Relaxed structures: Hf2ZrTiO8

One point defect at a time was put into Hf2ZrTiO8: Ti-on-Hf antisite (site 2 of 2); Zr-on-Hf antisite (site 2 of 2). The perfect cell has 36 atoms. Its lattice was held, and the atoms relaxed.

Hf2ZrTiO8 (P2), relaxed in PBEsol (VASP):
{"group": "P2", "cell": {"a": 5.55, "b": 5.556, "c": 5.856, "beta": 118.13}, "sites": [["Hf", "1a", 0, 0.0036, 0], ["Hf", "1d", 0.5, 0.7512, 0.5], ["O", "2e", 0.1947, 0.2483, 0.8907], ["O", "2e", 0.2012, 0.0082, 0.4141], ["O", "2e", 0.285, 0.4925, 0.5824], ["O", "2e", 0.2982, 0.7511, 0.0981], ["Ti", "1b", 0, 0.2503, 0.5], ["Zr", "1c", 0.5, 0.4946, 0]]}

A neutral Ti-on-Hf antisite (site 2 of 2) in Hf2ZrTiO8 (P2), 36-atom cell, relaxed in PBEsol (VASP):
36
Lattice="5.5495 5.5557 0.0071 2.7682 -5.5557 -5.1609 -2.7813 5.5557 -5.168" pbc="T T T"
Zr 2.745 2.768 -10.28
O 5.516 5.594 -8.188
O 2.76 2.774 -8.119
Ti 4.164 6.959 -7.77
Hf 1.396 -1.396 -7.747
Ti 4.131 1.4 -7.729
Ti 1.385 4.192 -7.742
O -0.008 2.767 -7.37
O 2.802 0.041 -7.277
O 5.501 2.741 -7.308
O 2.75 5.559 -7.35
O 1.38 4.173 -5.762
O 4.148 6.932 -5.774
O 1.408 -1.399 -5.664
O 4.164 1.358 -5.71
Hf 2.775 -5.544 -5.159
Zr 0.016 2.744 -5.214
Zr 5.536 2.755 -5.155
Hf 2.744 5.577 -5.206
Hf 2.785 0 -5.118
O -1.378 4.16 -4.671
O 4.13 4.183 -4.665
O 1.404 1.371 -4.583
O 6.935 1.378 -4.597
O 1.366 6.941 -4.586
O 4.155 -1.381 -4.542
O 2.779 0.004 -2.972
O 0.048 2.731 -3.027
O 5.572 2.742 -3.006
O 2.722 5.605 -3.043
Ti 1.4 1.387 -2.566
Hf 4.139 4.187 -2.579
O 0.035 0.04 -2.133
O 2.733 2.739 -2.132
O 1.37 1.4 -0.549
O 4.147 4.185 -0.497

A neutral Zr-on-Hf antisite (site 2 of 2) in Hf2ZrTiO8 (P2), 36-atom cell, relaxed in PBEsol (VASP):
36
Lattice="5.5495 5.5557 0.0071 2.7682 -5.5557 -5.1609 -2.7813 5.5557 -5.168" pbc="T T T"
O 2.806 2.729 -8.182
O 5.504 5.604 -8.182
Hf 1.373 -1.379 -7.744
Ti 4.157 1.386 -7.745
Zr 1.378 4.174 -7.747
Ti 4.152 6.946 -7.735
O 2.796 0.049 -7.304
O -0.052 2.73 -7.309
O 5.505 2.736 -7.315
O 2.806 5.608 -7.286
O 1.381 -1.38 -5.67
O 4.15 1.382 -5.727
O 4.152 6.935 -5.713
O 1.386 4.172 -5.65
Hf 2.767 -5.534 -5.162
Hf 2.765 0.024 -5.168
Zr 5.544 2.746 -5.158
Zr -0.01 2.75 -5.157
Hf 2.772 5.574 -5.153
Zr -0.004 8.3 -5.171
O 4.151 -1.383 -4.677
O -1.401 4.177 -4.657
O 1.381 1.383 -4.601
O 6.935 1.38 -4.59
O 4.155 4.17 -4.649
O 1.389 6.932 -4.601
O 2.732 0.054 -3.036
O 0.027 2.737 -3.003
O 5.582 2.734 -2.999
O 2.742 5.6 -3.017
Ti 1.379 1.395 -2.584
Hf 4.163 4.17 -2.576
O 2.739 2.734 -2.158
O 0.03 0.046 -2.139
O 1.384 1.378 -0.565
O 4.17 4.17 -0.501
